Computed properties of NiPdSn2O8 (Imm2)

This crystal was derived from PdSnO4 (I41md) by replacing 50% of the Pd by Ni in an ordered pattern.

The geometry is from r2SCAN (VASP, 520 eV cutoff) under symmetry constraints. Values from PBEsol (GPAW) and PBEsol+U (VASP; U = 6.4 eV on Ni d) follow a separate relaxation.

Computing times, on virtual CPUs of a shared Intel Xeon server
Method | k-points | One run
r2SCAN (VASP) | 7×7×7 | not given
r2SCAN (GPAW) | 7×7×7 | 75 min on 8 CPUs
PBEsol (GPAW) | 7×7×7 | 5.6 min on 8 CPUs
PBEsol+U (VASP) | 7×7×7 | not given
TPSS (VASP) | 7×7×7 | not given
MS0 (VASP) | 7×7×7 | not given
HSE06 (VASP) | 6×6×6 | not given
HSE12 (VASP) | 6×6×6 | not given
PBEsol+DMFT (w2dynamics) | 8×8×8 | not given
One run is the wall time to compute the 12-atom cell from scratch, at fixed geometry with those k-points, plus any analysis of its bands, orbitals and charges, which differs between methods. HSE06 (VASP) takes its exact exchange from every second k-point along each axis. HSE12 (VASP) takes its exact exchange from every second k-point along each axis. DMFT's k-points and times are for primitive cells, which can have fewer atoms, and one run covers its bands and all the iterations of its loop.

The properties listed below are for a state with no moment on Ni. The density of states is a broadened average over interpolated bands, and can be 20% or more from the value at the Fermi level itself.

data_NiPdSn2O8
_symmetry_space_group_name_H-M 'Imm2'
_symmetry_Int_Tables_number 44
_cell_length_a 6.486
_cell_length_b 6.5
_cell_length_c 6.232
_cell_angle_alpha 90
_cell_angle_beta 90
_cell_angle_gamma 90
loop_
_atom_site_label
_atom_site_fract_x
_atom_site_fract_y
_atom_site_fract_z
O1 0 0.2982 0.7522
O2 0.1893 0 0.5105
O3 0 0.307 0.242
O4 0.1876 0 0.9788
Ni1 0 0 0.7504
Pd1 0 0.5 0.0022
Sn1 0 0 0.2418
Sn2 0 0.5 0.4969

Formation energy (eV/atom): r2SCAN gives −1.193, PBEsol gives −1.055
Volume per atom (Å³): r2SCAN gives 10.95, PBEsol gives 10.91, PBEsol+U gives 10.86
Density of states within 0.4 eV of E_F (states/eV per atom): r2SCAN gives 0.24, PBEsol gives 0.39, PBEsol+U gives 0.31

It has no band gap in r2SCAN. In GPAW, r2SCAN gives a density of states within 0.4 eV of E_F of 0.46 states/eV per atom. Local-orbital AM05 in the program SIESTA disagrees on the density of states within 0.4 eV of E_F, giving 0.53 states/eV per atom. The machine-learned potential MACE-MPA-0 disagrees on the volume per atom, giving 11.79 Å³. Dynamical mean-field theory (PBEsol+DMFT in w2dynamics; U = 8.9 eV and J = 0.93 eV on Ni d; U = 5.2 eV and J = 0.7 eV on Pd d; a static U of 8 eV on O p) describes the paramagnet at 600 K. Such results depend on U and J, and a gap is typically 0.6 eV off. The paramagnet is an insulator, whose states are 46% Ni and Pd d just below the gap and 50% just above. It has a gap of about 0.7 eV and no large unscreened d moment.

At 0 K, the machine-learned potential MACE-MPA-0 finds no imaginary vibration at the zone centre. Its r2SCAN energy of mixing from PdSnO4 and NiSnO4 in the I41md structure is +5 meV/atom.